Relaxed structures: TiTaNbCo9

Biaxial strain was applied to TiTaNbCo9 in the (110) plane. Positive strain is tensile. The atoms and the rest of the lattice relaxed, so that the only stress is the imposed one.

TiTaNbCo9 (P4mm), relaxed in SCAN (VASP):
{"group": "P4mm", "cell": {"a": 3.573, "c": 10.704}, "sites": [["Co", "1b", 0.5, 0.5, 0.3348], ["Co", "1b", 0.5, 0.5, 0.6662], ["Co", "1b", 0.5, 0.5, 0.9995], ["Co", "2c", 0, 0.5, 0.168], ["Co", "2c", 0, 0.5, 0.5029], ["Co", "2c", 0, 0.5, 0.829], ["Nb", "1a", 0, 0, 0.997], ["Ta", "1a", 0, 0, 0.3368], ["Ti", "1a", 0, 0, 0.666]]}

TiTaNbCo9 (P4mm), -1.5% biaxial strain in the (110) plane, relaxed in PBEsol (VASP):
{"group": "Cmm2", "cell": {"a": 4.97, "b": 5.097, "c": 10.519}, "sites": [["Co", "2b", 0, 0.5, 0.3346], ["Co", "2b", 0, 0.5, 0.6669], ["Co", "2b", 0, 0.5, 0.9987], ["Co", "4c", 0.25, 0.25, 0.1663], ["Co", "4c", 0.25, 0.25, 0.5043], ["Co", "4c", 0.25, 0.25, 0.8294], ["Nb", "2a", 0, 0, 0.9968], ["Ta", "2a", 0, 0, 0.3363], ["Ti", "2a", 0, 0, 0.6666]]}

TiTaNbCo9 (P4mm), +1.5% biaxial strain in the (110) plane, relaxed in PBEsol (VASP):
{"group": "Cmm2", "cell": {"a": 5.001, "b": 5.121, "c": 10.84}, "sites": [["Co", "2b", 0, 0.5, 0.0008], ["Co", "2b", 0, 0.5, 0.3332], ["Co", "2b", 0, 0.5, 0.6658], ["Co", "4c", 0.25, 0.25, 0.1699], ["Co", "4c", 0.25, 0.25, 0.4965], ["Co", "4c", 0.25, 0.25, 0.8335], ["Nb", "2a", 0, 0, 0.0029], ["Ta", "2a", 0, 0, 0.6639], ["Ti", "2a", 0, 0, 0.3335]]}

TiTaNbCo9 (P4mm), +3% biaxial strain in the (110) plane, relaxed in PBEsol (VASP):
{"group": "Cmm2", "cell": {"a": 4.959, "b": 5.197, "c": 11.0}, "sites": [["Co", "2b", 0, 0.5, 0.0005], ["Co", "2b", 0, 0.5, 0.3332], ["Co", "2b", 0, 0.5, 0.6661], ["Co", "4c", 0.25, 0.25, 0.1695], ["Co", "4c", 0.25, 0.25, 0.497], ["Co", "4c", 0.25, 0.25, 0.8334], ["Nb", "2a", 0, 0, 0.0028], ["Ta", "2a", 0, 0, 0.664], ["Ti", "2a", 0, 0, 0.3335]]}

TiTaNbCo9 (P4mm), +3% biaxial strain in the (110) plane, relaxed in SCAN (VASP):
{"group": "Cmm2", "cell": {"a": 4.971, "b": 5.205, "c": 11.025}, "sites": [["Co", "2b", 0, 0.5, 0.3337], ["Co", "2b", 0, 0.5, 0.6662], ["Co", "2b", 0, 0.5, 0.9999], ["Co", "4c", 0.25, 0.25, 0.1701], ["Co", "4c", 0.25, 0.25, 0.4983], ["Co", "4c", 0.25, 0.25, 0.8316], ["Nb", "2a", 0, 0, 0.0025], ["Ta", "2a", 0, 0, 0.6635], ["Ti", "2a", 0, 0, 0.3341]]}

TiTaNbCo9 (P4mm), +3% biaxial strain in the (110) plane, other dimensions held, relaxed in PBEsol (VASP):
{"group": "Cmm2", "cell": {"a": 5.046, "b": 5.197, "c": 11.0}, "sites": [["Co", "2b", 0, 0.5, 0.0005], ["Co", "2b", 0, 0.5, 0.3332], ["Co", "2b", 0, 0.5, 0.6661], ["Co", "4c", 0.25, 0.25, 0.1693], ["Co", "4c", 0.25, 0.25, 0.4973], ["Co", "4c", 0.25, 0.25, 0.8333], ["Nb", "2a", 0, 0, 0.0027], ["Ta", "2a", 0, 0, 0.664], ["Ti", "2a", 0, 0, 0.3336]]}
